Trigonal InGeS3 from first principles

The starting structure is a calculated one from the Alexandria database (agm002311148).

The geometry is from HSE06+D3 (VASP, 500 eV cutoff) under symmetry constraints. Values from r2SCAN+D3(BJ) (our DFT code) follow a separate relaxation.

Computing times, on virtual CPUs of a shared AMD EPYC server
Method | k-points | One run
HSE06+D3 (VASP) | 2×2×2 | not given
r2SCAN+D3(BJ) (our DFT code) | 4×4×4 | 32 s on 1 CPU
MS0 (VASP) | 4×4×4 | not given
r2SCAN+D3(BJ)-ATM (our DFT code) | 4×4×4 | 54 s on 2 CPUs
HISS (our DFT code) | 3×3×3 | 65 s on 1 CPU
One run is the wall time to compute the 10-atom cell from scratch, at fixed geometry with those k-points, plus any analysis of its bands, orbitals and charges, which differs between methods. Semilocal runs correct the energies, forces and stresses of HSE06+D3 (VASP) and HISS (our DFT code) for a coarse k-mesh, and a single run's time leaves them out.

The formation energy's elemental references include the S8 molecule. HSE06+D3 (VASP): In tests on layered crystals, this functional mostly had a layer's own lattice within 1%, but put the layers 2 to 3% too far apart. The HSE06+D3 k-mesh is coarse, which can put its gap about 0.1 eV off.

The crystal is trigonal (P-31m). Its primitive cell in JSON:
{"lattice_angstrom": [[6.2805, 0.0, 0.0], [-3.1403, 5.4391, 0.0], [0.0, 0.0, 6.7044]], "species": ["S", "S", "S", "S", "S", "S", "Ge", "Ge", "In", "In"], "fractional": [[0.3433, 0.0, 0.2509], [0.6567, 0.0, 0.7491], [0.0, 0.3433, 0.2509], [0.0, 0.6567, 0.7491], [0.6567, 0.6567, 0.2509], [0.3433, 0.3433, 0.7491], [0.0, 0.0, 0.1738], [0.0, 0.0, 0.8262], [0.3333, 0.6667, 0.0], [0.6667, 0.3333, 0.0]]}

Band gap (eV): HSE06+D3 gives 2.12, r2SCAN+D3(BJ) gives 1.47
Formation energy (eV/atom): r2SCAN+D3(BJ) gives −0.641
Volume per atom (Å³): HSE06+D3 gives 22.90, r2SCAN+D3(BJ) gives 22.46

In HSE06+D3 the gap is indirect; the conduction edge is mainly In s, S s and S p. rVV10 in the program Quantum ESPRESSO disagrees on the band gap, giving 0.68 eV. PBEsol+D3(BJ) in our DFT code disagrees on the band gap, giving 0.92 eV.

At 0 K, PBEsol+D3(BJ) in our DFT code finds no imaginary vibration at the zone centre.